Relaxed structures: AuTlSe2

Biaxial strain was applied to AuTlSe2 in the (001) plane. Positive strain is tensile. The atoms and the rest of the lattice relaxed, so that the only stress is the imposed one.

AuTlSe2 (I-4m2), relaxed in optB88-vdW (CP2K):
{"group": "I-4m2", "cell": {"a": 3.815, "c": 14.718}, "sites": [["Au", "2d", 0, 0.5, 0.75], ["Se", "4e", 0, 0, 0.3662], ["Tl", "2a", 0, 0, 0]]}

AuTlSe2 (I-4m2), -1% biaxial strain in the (001) plane, relaxed in r2SCAN (VASP):
{"group": "I-4m2", "cell": {"a": 3.739, "c": 14.706}, "sites": [["Au", "2d", 0, 0.5, 0.75], ["Se", "4e", 0, 0, 0.3648], ["Tl", "2a", 0, 0, 0]]}

AuTlSe2 (I-4m2), -1% biaxial strain in the (001) plane, relaxed in PBEsol (VASP):
{"group": "I-4m2", "cell": {"a": 3.624, "c": 14.781}, "sites": [["Au", "2d", 0, 0.5, 0.75], ["Se", "4e", 0, 0, 0.3678], ["Tl", "2a", 0, 0, 0]]}

AuTlSe2 (I-4m2), -1% biaxial strain in the (001) plane, relaxed in optB88-vdW (CP2K):
{"group": "I-4m2", "cell": {"a": 3.778, "c": 14.921}, "sites": [["Au", "2d", 0, 0.5, 0.75], ["Se", "4e", 0, 0, 0.3661], ["Tl", "2a", 0, 0, 0]]}

AuTlSe2 (I-4m2), -0.5% biaxial strain in the (001) plane, relaxed in r2SCAN (VASP):
{"group": "I-4m2", "cell": {"a": 3.758, "c": 14.615}, "sites": [["Au", "2d", 0, 0.5, 0.75], ["Se", "4e", 0, 0, 0.3648], ["Tl", "2a", 0, 0, 0]]}

AuTlSe2 (I-4m2), -0.5% biaxial strain in the (001) plane, relaxed in PBEsol (VASP):
{"group": "I-4m2", "cell": {"a": 3.642, "c": 14.683}, "sites": [["Au", "2d", 0, 0.5, 0.75], ["Se", "4e", 0, 0, 0.3679], ["Tl", "2a", 0, 0, 0]]}

AuTlSe2 (I-4m2), -0.5% biaxial strain in the (001) plane, relaxed in optB88-vdW (CP2K):
{"group": "I-4m2", "cell": {"a": 3.797, "c": 14.818}, "sites": [["Au", "2d", 0, 0.5, 0.75], ["Se", "4e", 0, 0, 0.3661], ["Tl", "2a", 0, 0, 0]]}

AuTlSe2 (I-4m2), +0.5% biaxial strain in the (001) plane, relaxed in r2SCAN (VASP):
{"group": "I-4m2", "cell": {"a": 3.795, "c": 14.429}, "sites": [["Au", "2d", 0, 0.5, 0.75], ["Se", "4e", 0, 0, 0.3648], ["Tl", "2a", 0, 0, 0]]}

AuTlSe2 (I-4m2), +0.5% biaxial strain in the (001) plane, relaxed in PBEsol (VASP):
{"group": "I-4m2", "cell": {"a": 3.679, "c": 14.487}, "sites": [["Au", "2d", 0, 0.5, 0.75], ["Se", "4e", 0, 0, 0.368], ["Tl", "2a", 0, 0, 0]]}

AuTlSe2 (I-4m2), +0.5% biaxial strain in the (001) plane, relaxed in optB88-vdW (CP2K):
{"group": "I-4m2", "cell": {"a": 3.835, "c": 14.612}, "sites": [["Au", "2d", 0, 0.5, 0.75], ["Se", "4e", 0, 0, 0.3663], ["Tl", "2a", 0, 0, 0]]}

AuTlSe2 (I-4m2), +1% biaxial strain in the (001) plane, relaxed in r2SCAN (VASP):
{"group": "I-4m2", "cell": {"a": 3.814, "c": 14.324}, "sites": [["Au", "2d", 0, 0.5, 0.75], ["Se", "4e", 0, 0, 0.3649], ["Tl", "2a", 0, 0, 0]]}

AuTlSe2 (I-4m2), +1% biaxial strain in the (001) plane, relaxed in PBEsol (VASP):
{"group": "I-4m2", "cell": {"a": 3.697, "c": 14.39}, "sites": [["Au", "2d", 0, 0.5, 0.75], ["Se", "4e", 0, 0, 0.368], ["Tl", "2a", 0, 0, 0]]}

AuTlSe2 (I-4m2), +1% biaxial strain in the (001) plane, relaxed in optB88-vdW (CP2K):
{"group": "I-4m2", "cell": {"a": 3.854, "c": 14.503}, "sites": [["Au", "2d", 0, 0.5, 0.75], ["Se", "4e", 0, 0, 0.3664], ["Tl", "2a", 0, 0, 0]]}

AuTlSe2 (I-4m2), +1% biaxial strain in the (001) plane, other dimensions held, relaxed in r2SCAN (VASP):
{"group": "I-4m2", "cell": {"a": 3.814, "c": 14.526}, "sites": [["Au", "2d", 0, 0.5, 0.75], ["Se", "4e", 0, 0, 0.3638], ["Tl", "2a", 0, 0, 0]]}

AuTlSe2 (I-4m2), +1% biaxial strain in the (001) plane, other dimensions held, relaxed in PBEsol (VASP):
{"group": "I-4m2", "cell": {"a": 3.697, "c": 14.586}, "sites": [["Au", "2d", 0, 0.5, 0.75], ["Se", "4e", 0, 0, 0.3669], ["Tl", "2a", 0, 0, 0]]}

AuTlSe2 (I-4m2), +1% biaxial strain in the (001) plane, other dimensions held, relaxed in optB88-vdW (CP2K):
{"group": "I-4m2", "cell": {"a": 3.854, "c": 14.716}, "sites": [["Au", "2d", 0, 0.5, 0.75], ["Se", "4e", 0, 0, 0.3652], ["Tl", "2a", 0, 0, 0]]}
